Relaxed structures: CoAuCu4Sn6

Films of CoAuCu4Sn6 with (10-10) faces were cut to different thicknesses. Each has the bulk's composition, and bare surfaces. The in-plane lattice was held at the bulk's, and all atoms relaxed.

CoAuCu4Sn6 (P-3m1), relaxed in PBEsol:
{"group": "P-3m1", "cell": {"a": 4.087, "c": 15.385}, "sites": [["Au", "1a", 0, 0, 0], ["Co", "1b", 0, 0, 0.5], ["Cu", "2c", 0, 0, 0.1766], ["Cu", "2c", 0, 0, 0.3396], ["Sn", "2d", "1/3", "2/3", 0.0973], ["Sn", "2d", "1/3", "2/3", 0.4283], ["Sn", "2d", "1/3", "2/3", 0.742]]}

The (10-10) surface of CoAuCu4Sn6 (P-3m1), 3.5 Å film, spin-polarized, relaxed in PBEsol:
12
Lattice="4.0868 0 0 0 15.3849 0 0 0 15.3594" pbc="T T F"
Sn 0 11.57 6.514
Sn 0 1.521 6.631
Sn 0 6.354 7.1
Cu 2.043 10.29 7.49
Cu 2.043 12.774 7.517
Au 2.043 0 7.68
Co 2.043 7.692 7.68
Cu 2.043 2.611 7.842
Cu 2.043 5.095 7.87
Sn 0 9.031 8.26
Sn 0 13.864 8.728
Sn 0 3.815 8.845

The (10-10) surface of CoAuCu4Sn6 (P-3m1), 3.5 Å film, spin-polarized, relaxed in r2SCAN (doubtful):
12
Lattice="4.1081 0 0 0 15.4914 0 0 0 15.3594" pbc="T T F"
Sn 0 1.503 6.572
Sn 0 11.719 6.554
Sn 0 6.351 7.158
Cu 2.054 10.419 7.495
Cu 2.054 12.899 7.549
Au 2.054 0 7.68
Co 2.054 7.746 7.68
Cu 2.054 2.592 7.811
Cu 2.054 5.072 7.864
Sn 0 9.14 8.201
Sn 0 3.773 8.806
Sn 0 13.988 8.787

The (10-10) surface of CoAuCu4Sn6 (P-3m1), 7.1 Å film, relaxed in PBEsol:
24
Lattice="4.0868 0 0 0 15.3849 0 0 0 18.8984" pbc="T T F"
Sn 0 1.409 6.435
Sn 0 6.549 6.829
Sn 0 11.332 6.826
Cu 2.043 2.591 7.607
Cu 2.043 5.146 7.645
Au 2.043 15.298 7.562
Co 2.043 7.646 7.762
Cu 2.043 12.651 7.801
Cu 2.043 10.166 7.926
Sn 0 3.818 8.619
Sn 0 8.834 8.849
Sn 0 13.979 8.839
Sn 2.043 6.551 10.049
Sn 2.043 1.406 10.059
Sn 2.043 11.567 10.279
Cu 0 5.219 10.972
Cu 0 2.734 11.097
Co 0 7.739 11.137
Au 0 0.087 11.336
Cu 0 10.238 11.254
Cu 0 12.794 11.292
Sn 2.043 4.052 12.073
Sn 2.043 8.836 12.069
Sn 2.043 13.975 12.464

The (10-10) surface of CoAuCu4Sn6 (P-3m1), 7.1 Å film, relaxed in r2SCAN:
24
Lattice="4.1081 0 0 0 15.4914 0 0 0 18.8984" pbc="T T F"
Sn 0 1.386 6.407
Sn 0 6.582 6.807
Sn 0 11.378 6.816
Cu 2.054 2.571 7.605
Cu 2.054 5.178 7.635
Au 2.054 15.395 7.59
Co 2.054 7.677 7.756
Cu 2.054 12.702 7.835
Cu 2.054 10.237 7.979
Sn 0 3.826 8.539
Sn 0 8.868 8.825
Sn 0 14.04 8.8
Sn 2.054 1.451 10.099
Sn 2.054 6.623 10.074
Sn 2.054 11.665 10.359
Cu 0 5.254 10.919
Cu 0 2.789 11.063
Co 0 7.814 11.142
Au 0 0.096 11.309
Cu 0 10.313 11.264
Cu 0 12.92 11.293
Sn 2.054 4.113 12.083
Sn 2.054 8.909 12.092
Sn 2.054 14.105 12.492

The (10-10) surface of CoAuCu4Sn6 (P-3m1), 10.6 Å film, relaxed in PBEsol:
36
Lattice="4.0868 0 0 0 15.3849 0 0 0 22.4375" pbc="T T F"
Sn 0 1.454 6.493
Sn 0 11.244 6.681
Sn 0 6.563 6.868
Au 2.043 15.313 7.618
Cu 2.043 2.625 7.652
Cu 2.043 5.149 7.72
Cu 2.043 12.629 7.668
Co 2.043 7.675 7.78
Cu 2.043 10.133 7.834
Sn 0 3.828 8.73
Sn 0 13.859 8.755
Sn 0 8.891 8.936
Sn 2.043 1.425 10.007
Sn 2.043 6.578 10.064
Sn 2.043 11.474 10.109
Cu 0 5.184 11.098
Au 0 0 11.219
Cu 0 2.674 11.204
Co 0 7.692 11.219
Cu 0 12.711 11.234
Cu 0 10.201 11.339
Sn 2.043 3.911 12.328
Sn 2.043 8.807 12.374
Sn 2.043 13.96 12.43
Sn 0 6.494 13.501
Sn 0 1.526 13.683
Sn 0 11.557 13.707
Cu 2.043 5.252 14.603
Co 2.043 7.71 14.657
Cu 2.043 10.236 14.718
Au 2.043 0.071 14.82
Cu 2.043 2.756 14.77
Cu 2.043 12.76 14.786
Sn 0 8.822 15.569
Sn 0 4.141 15.756
Sn 0 13.931 15.944

The (10-10) surface of CoAuCu4Sn6 (P-3m1), 10.6 Å film, relaxed in r2SCAN:
36
Lattice="4.1081 0 0 0 15.4914 0 0 0 22.4375" pbc="T T F"
Sn 0 1.426 6.489
Sn 0 11.27 6.64
Sn 0 6.569 6.84
Cu 2.054 12.665 7.64
Cu 2.054 2.603 7.657
Cu 2.054 5.161 7.729
Au 2.054 15.396 7.652
Co 2.054 7.69 7.757
Cu 2.054 10.179 7.835
Sn 0 3.815 8.702
Sn 0 13.885 8.707
Sn 0 8.92 8.902
Sn 2.054 1.439 10.032
Sn 2.054 6.636 10.063
Sn 2.054 11.54 10.113
Cu 0 5.228 11.092
Au 0 0 11.219
Cu 0 2.698 11.219
Co 0 7.746 11.219
Cu 0 12.793 11.219
Cu 0 10.263 11.345
Sn 2.054 3.951 12.325
Sn 2.054 8.855 12.374
Sn 2.054 14.053 12.405
Sn 0 6.571 13.535
Sn 0 1.606 13.731
Sn 0 11.676 13.735
Cu 2.054 5.313 14.602
Co 2.054 7.801 14.68
Cu 2.054 10.33 14.708
Au 2.054 0.095 14.785
Cu 2.054 2.826 14.797
Cu 2.054 12.888 14.78
Sn 0 8.922 15.598
Sn 0 4.221 15.798
Sn 0 14.066 15.949
